In2AlGaSn8P4 (P-6m2)

In2AlGaSn8P4 was derived from InAlSn4N2 (P-6m2; itself made from Ti2AlN by substitution) by replacing N by P, then replacing 50% of the Al by Ga in an ordered pattern. Its cell repeats the parent's along one axis only, so it is a superlattice, whose gap and energy can be far from those of a well-mixed alloy.

Structure relaxed by PBEsol in our DFT code. Relaxed separately: the machine-learned potential PET-MAD-S 1.6 and PBE (VASP).

Computing times, on virtual CPUs of a shared Intel Xeon (Granite Rapids) server
Method | k-points | One run
PBEsol (our DFT code) | 10×10×1 | 3.9 min on 1 CPU
PBE (VASP) | 10×10×1 | not given
LAK (VASP) | 10×10×1 | not given
PET-MAD-S 1.6 | n/a | under 1 s on 1 CPU
One run is the wall time to compute the 16-atom cell from scratch, at fixed geometry with those k-points, plus any analysis of its bands, orbitals and charges, which differs between methods.

The density of states is a broadened average over interpolated bands, and can be 20% or more from the value at the Fermi level itself. PBEsol: This metal's shear constants change too much with the k-mesh or smearing to give. The formation energy's elemental references include orthorhombic P.

The crystal is hexagonal (P-6m2). Its primitive cell in extended XYZ format, in Å:
16
Lattice="3.8096 0 0 -1.9048 3.2992 0 0 0 29.7775" pbc="T T T"
P 1.905 1.1 11.047
P 1.905 1.1 25.962
P 1.905 1.1 3.842
P 1.905 1.1 18.705
Ga 0 0 7.444
Al 0 0 22.333
In 0 2.199 0.012
In 0 2.199 14.877
Sn 0 0 12.593
Sn 0 0 27.51
Sn 0 2.199 5.581
Sn 0 2.199 20.441
Sn 0 2.199 9.308
Sn 0 2.199 24.225
Sn 0 0 2.296
Sn 0 0 17.156

Method | Formation energy (eV/atom) | Volume per atom (Å³) | Bulk modulus (GPa) | Density of states within 0.4 eV of E_F (states/eV per atom)
PBEsol | 0.019 | 23.39 | 55 | 0.43
PET-MAD-S 1.6 | 0.121 | 24.11 | 50 | n/a
PBE | 0.058 | 24.76 | n/a | 0.46

It has no band gap in PBEsol.

At 0 K, PBEsol finds no imaginary vibration at the zone centre.